Relaxed structures: CdSnPAs

One point defect at a time was put into CdSnPAs: P vacancy; Cd vacancy; Sn vacancy. The perfect cell has 28 atoms. Its lattice was held, and the atoms relaxed.

A neutral P vacancy in CdSnPAs (R3m), 28-atom cell, relaxed in PBEsol (VASP):
{"group": "R3", "cell": {"a": 11.237, "c": 20.608}, "sites": [["As", "3a", 0, 0, 0.2718], ["As", "9b", 0.0412, 0.2381, 0.9288], ["As", "9b", 0.1341, 0.7112, 0.2744], ["Cd", "3a", 0, 0, 0.6284], ["Cd", "9b", 0.0438, 0.2366, 0.311], ["Cd", "9b", 0.1494, 0.7043, 0.6435], ["P", "9b", 0.0442, 0.2373, 0.4363], ["P", "9b", 0.1426, 0.7107, 0.7685], ["Sn", "3a", 0, 0, 0.1477], ["Sn", "9b", 0.044, 0.2126, 0.8017], ["Sn", "9b", 0.1426, 0.7128, 0.1481]]}

A neutral Cd vacancy in CdSnPAs (R3m), 28-atom cell, relaxed in PBEsol (VASP):
{"group": "R3", "cell": {"a": 11.237, "c": 20.608}, "sites": [["As", "3a", 0, 0, 0.4161], ["As", "9b", 0.0543, 0.2429, 0.082], ["As", "9b", 0.1769, 0.1452, 0.7501], ["Cd", "9b", 0.0719, 0.2567, 0.4442], ["Cd", "9b", 0.1335, 0.7234, 0.7799], ["P", "3a", 0, 0, 0.9002], ["P", "9b", 0.0494, 0.2402, 0.5729], ["P", "9b", 0.1394, 0.7132, 0.9091], ["Sn", "3a", 0, 0, 0.2903], ["Sn", "9b", 0.0458, 0.232, 0.9563], ["Sn", "9b", 0.1468, 0.7132, 0.2927]]}

A neutral Sn vacancy in CdSnPAs (R3m), 28-atom cell, relaxed in PBEsol (VASP):
{"group": "R3", "cell": {"a": 11.237, "c": 20.608}, "sites": [["As", "3a", 0, 0, 0.0098], ["As", "9b", 0.0674, 0.263, 0.8005], ["As", "9b", 0.1459, 0.7371, 0.137], ["Cd", "3a", 0, 0, 0.4998], ["Cd", "9b", 0.0323, 0.1688, 0.1644], ["Cd", "9b", 0.1535, 0.7305, 0.4955], ["P", "3a", 0, 0, 0.6292], ["P", "9b", 0.0503, 0.2345, 0.2933], ["P", "9b", 0.155, 0.7094, 0.625], ["Sn", "9b", 0.052, 0.2462, 0.6752], ["Sn", "9b", 0.1438, 0.7198, 0.0116]]}
